ScCdGe (P63mc)

This crystal was built from ScAuGe (P63mc) by replacing Au by Cd.

r2SCAN: meta-GGA DFT (our DFT code), gave the structure
PBEsol: plane-wave DFT (our DFT code), relaxed for itself
SevenNet-l3i5: machine-learned potential, relaxed for itself

Computing times, on virtual CPUs of a shared Intel Xeon (Granite Rapids) server
Method | k-points | One run
r2SCAN (our DFT code) | 11×11×6 | 3 min on 1 CPU
r2SCAN (VASP) | 11×11×6 | not given
PBEsol (our DFT code) | 11×11×6 | 85 s on 1 CPU
SCAN (VASP) | 11×11×6 | not given
SevenNet-l3i5 | n/a | under 1 s on 1 CPU
One run is the wall time to compute the 6-atom cell from scratch, at fixed geometry with those k-points, plus any analysis of its bands, orbitals and charges, which differs between methods.

A machine-learned potential finds that this structure, once disturbed, distorts and gains at least 89 meV per atom. The relaxed crystal lies within 0.1 Å of the higher symmetry P63/mmc. In a test of crystals so near a higher symmetry, about one in twenty had stopped over 1 meV per atom short of its minimum. The density of states is a broadened average over interpolated bands, and can be 20% or more from the value at the Fermi level itself.

Formation energy (eV/atom): r2SCAN gives −0.367, PBEsol gives −0.395, SevenNet-l3i5 gives −0.383
Volume per atom (Å³): r2SCAN gives 19.67, PBEsol gives 19.12, SevenNet-l3i5 gives 20.47
Bulk modulus (GPa): PBEsol gives 82, SevenNet-l3i5 gives 70
Density of states at E_F (states/eV per atom): r2SCAN gives 0.43, PBEsol gives 0.45
Shear modulus (GPa): PBEsol gives 30, SevenNet-l3i5 gives 19
Debye temperature from elasticity (K): PBEsol gives 266, SevenNet-l3i5 gives 215
Highest phonon at Γ (cm⁻¹): PBEsol gives 229, SevenNet-l3i5 gives 188

It has no band gap in r2SCAN, and the states at the Fermi level are mainly Sc d.

At 0 K, PBEsol finds no imaginary vibration at the zone centre.

{"space_group": "P63mc (No. 186)", "abc_angstrom": [4.583, 4.583, 6.489], "angles": [90, 90, 120], "sites": [["Sc", "2a", 0, 0, 0.4998], ["Ge", "2b", 0.3333, 0.6667, 0.2517], ["Cd", "2b", 0.6667, 0.3333, 0.2478]]}